Crystal record: LaRuAl (C2/m)

LaRuAl was built from LaNiAl (C2/m) by replacing Ni by Ru.

Structure relaxed by r2SCAN in our DFT code. Relaxed separately: the hybrid HSE06 (our DFT code), PBEsol (our DFT code) and the machine-learned potential MACE-MPA-0.

Computing times, on virtual CPUs of a shared AMD EPYC server
Method | k-points | One run
r2SCAN (our DFT code) | 10×10×8 | 2.2 min on 1 CPU
PBEsol (our DFT code) | 10×10×8 | 76 s on 1 CPU
r2SCAN+rVV10 (our DFT code) | 10×10×8 | 2.6 min on 4 CPUs
OFR2 (VASP) | 10×10×8 | not given
HSE06 (our DFT code) | 8×8×7 | 61 s on 6 CPUs
MACE-MPA-0 | n/a | under 1 s on 1 CPU
PBEsol+DMFT (w2dynamics) | 8×8×8 | not given
One run is the wall time to compute the 6-atom cell from scratch, at fixed geometry with those k-points, plus any analysis of its bands, orbitals and charges, which differs between methods. DMFT's k-points and times are for primitive cells, which can have fewer atoms, and one run covers its bands and all the iterations of its loop.

HSE06 tends to make a metal's bands too wide and its moments too large, so a GGA is often nearer to measurement. The density of states is a broadened average over interpolated bands, and can be 20% or more from the value at the Fermi level itself.

The crystal is monoclinic (C2/m). Its primitive cell in fractional coordinates:
a, b, c = 6.111, 6.111, 5.161 Å; α, β, γ = 103.57°, 103.57°, 45.56°
Al 0.398 0.398 0.1339
Al 0.602 0.602 0.8661
Ru 0.1809 0.1809 0.8365
Ru 0.8191 0.8191 0.1635
La 0.1243 0.1243 0.3347
La 0.8757 0.8757 0.6653

Property | Method and value
Formation energy (eV/atom) | r2SCAN gives −0.501, HSE06 gives −0.550, PBEsol gives −0.414, MACE-MPA-0 gives −0.476
Volume per atom (Å³) | r2SCAN gives 22.17, HSE06 gives 22.04, PBEsol gives 21.31, MACE-MPA-0 gives 22.56
Bulk modulus (GPa) | r2SCAN gives 73, PBEsol gives 78, MACE-MPA-0 gives 49
Density of states at E_F (states/eV per atom) | r2SCAN gives 0.58, HSE06 gives 0.44, PBEsol gives 0.65
Shear modulus (GPa) | r2SCAN gives 33, PBEsol gives 34, MACE-MPA-0 gives 35
Debye temperature from elasticity (K) | r2SCAN gives 264, PBEsol gives 266, MACE-MPA-0 gives 268
Highest phonon at Γ (cm⁻¹) | PBEsol gives 325, MACE-MPA-0 gives 313

It has no band gap in r2SCAN. It has none in HSE06 either. Dynamical mean-field theory (PBEsol+DMFT in w2dynamics; U = 4.7 eV and J = 0.62 eV on Ru d; no 4f states) describes the paramagnet at 600 K. Such results depend on U and J. The paramagnet is a Fermi liquid. It has a mass enhancement of 1.1 and no large unscreened d moment.

At 0 K, PBEsol finds no imaginary vibration at the zone centre.